Computed properties of Ti2ZrNi (P4/mmm)

Ti2ZrNi was modelled from Ti2NbNi (P4/mmm) by replacing Nb by Mo, then replacing Mo by Zr.

Method
r2SCAN: meta-GGA DFT (our DFT code), gave the structure
HSE06: hybrid DFT (our DFT code), relaxed for itself
PBEsol: plane-wave DFT (our DFT code), relaxed for itself
RPA@r2SCAN: random-phase approximation (VASP), at the r2SCAN geometry

Computing times, on virtual CPUs of a shared AMD EPYC server
Method | k-points | One run
r2SCAN (our DFT code) | 12×12×7 | 52 s on 1 CPU
PBEsol (our DFT code) | 12×12×7 | 27 s on 1 CPU
r2SCAN+rVV10 (our DFT code) | 12×12×7 | 64 s on 1 CPU
OFR2 (VASP) | 12×12×7 | not given
HSE06 (our DFT code) | 10×10×6 | 36 s on 4 CPUs
RPA@r2SCAN (VASP) | n/a | not given
PBEsol+DMFT (w2dynamics) | 18×18×8 | not given
One run is the wall time to compute the 4-atom cell from scratch, at fixed geometry with those k-points, plus any analysis of its bands, orbitals and charges, which differs between methods. The RPA's time for a cell covers about twenty starts of its program, on the primitive cell and several k-meshes, which count as one run. DMFT's k-points and times are for primitive cells, which can have fewer atoms, and one run covers its bands and all the iterations of its loop.

The properties listed below are for a state with no moment on Ni. The RPA's numerical error is about 5 meV per atom in a crystal with a clear gap and 15 in one without, or at times three times that, so it doesn't resolve smaller differences. Its formation energies count from magnetic elements whose own energies can be 0.1 to 0.2 eV per atom off. HSE06 tends to make a metal's bands too wide and its moments too large, so a GGA is often nearer to measurement. The density of states is a broadened average over interpolated bands, and can be 20% or more from the value at the Fermi level itself.

Structure
The crystal is tetragonal (P4/mmm). Its primitive cell in extended XYZ format, in Å:
4
Lattice="3.0608 0 0 0 3.0608 0 0 0 7.0657" pbc="T T T"
Ti 0 0 2.071
Ti 0 0 4.995
Ni 1.53 1.53 3.533
Zr 1.53 1.53 0

Stability
At 0 K, r2SCAN finds no imaginary vibration at the zone centre.

Properties
Formation energy (eV/atom): r2SCAN gives −0.154, HSE06 gives −0.103, PBEsol gives −0.189, RPA@r2SCAN gives −0.142
Volume per atom (Å³): r2SCAN gives 16.55, HSE06 gives 16.51, PBEsol gives 16.05
Bulk modulus (GPa): HSE06 gives 129, PBEsol gives 130
Density of states at E_F (states/eV per atom): r2SCAN gives 0.92, HSE06 gives 0.68, PBEsol gives 0.91
Shear modulus (GPa): HSE06 gives 58, PBEsol gives 56
Debye temperature from elasticity (K): HSE06 gives 401, PBEsol gives 393

It has no band gap in r2SCAN. It has none in HSE06 either. Dynamical mean-field theory (PBEsol+DMFT in w2dynamics; U = 8.5 eV and J = 0.93 eV on Ni d; U = 3.7 eV and J = 0.57 eV on Ti d) describes the paramagnet at 600 K. Such results depend on U and J. The paramagnet is a Fermi liquid. It has a mass enhancement of 1.2 and no large unscreened d moment.